Relaxed structures: KZnAs

A uniaxial stress strained KZnAs along [0001]. Positive strain is tensile. The atoms and the rest of the lattice relaxed, so that the only stress is the imposed one.

KZnAs (P63/mmc), relaxed in PBEsol (VASP):
{"group": "P6_3/mmc", "cell": {"a": 4.197, "c": 10.163}, "sites": [["As", "2c", "1/3", "2/3", 0.25], ["K", "2a", 0, 0, 0], ["Zn", "2d", "1/3", "2/3", 0.75]]}

KZnAs (P63/mmc), +0.5% uniaxial strain along [0001], relaxed in PBEsol (VASP):
{"group": "P6_3/mmc", "cell": {"a": 4.195, "c": 10.214}, "sites": [["As", "2c", "1/3", "2/3", 0.25], ["K", "2a", 0, 0, 0], ["Zn", "2d", "1/3", "2/3", 0.75]]}

KZnAs (P63/mmc), +1% uniaxial strain along [0001], relaxed in PBEsol (VASP):
{"group": "P6_3/mmc", "cell": {"a": 4.194, "c": 10.265}, "sites": [["As", "2c", "1/3", "2/3", 0.25], ["K", "2a", 0, 0, 0], ["Zn", "2d", "1/3", "2/3", 0.75]]}

KZnAs (P63/mmc), +1.5% uniaxial strain along [0001], relaxed in PBEsol (VASP):
{"group": "P6_3/mmc", "cell": {"a": 4.193, "c": 10.316}, "sites": [["As", "2c", "1/3", "2/3", 0.25], ["K", "2a", 0, 0, 0], ["Zn", "2d", "1/3", "2/3", 0.75]]}

KZnAs (P63/mmc), +1.5% uniaxial strain along [0001], other dimensions held, relaxed in PBEsol (VASP):
{"group": "P6_3/mmc", "cell": {"a": 4.197, "c": 10.316}, "sites": [["As", "2c", "1/3", "2/3", 0.25], ["K", "2a", 0, 0, 0], ["Zn", "2d", "1/3", "2/3", 0.75]]}
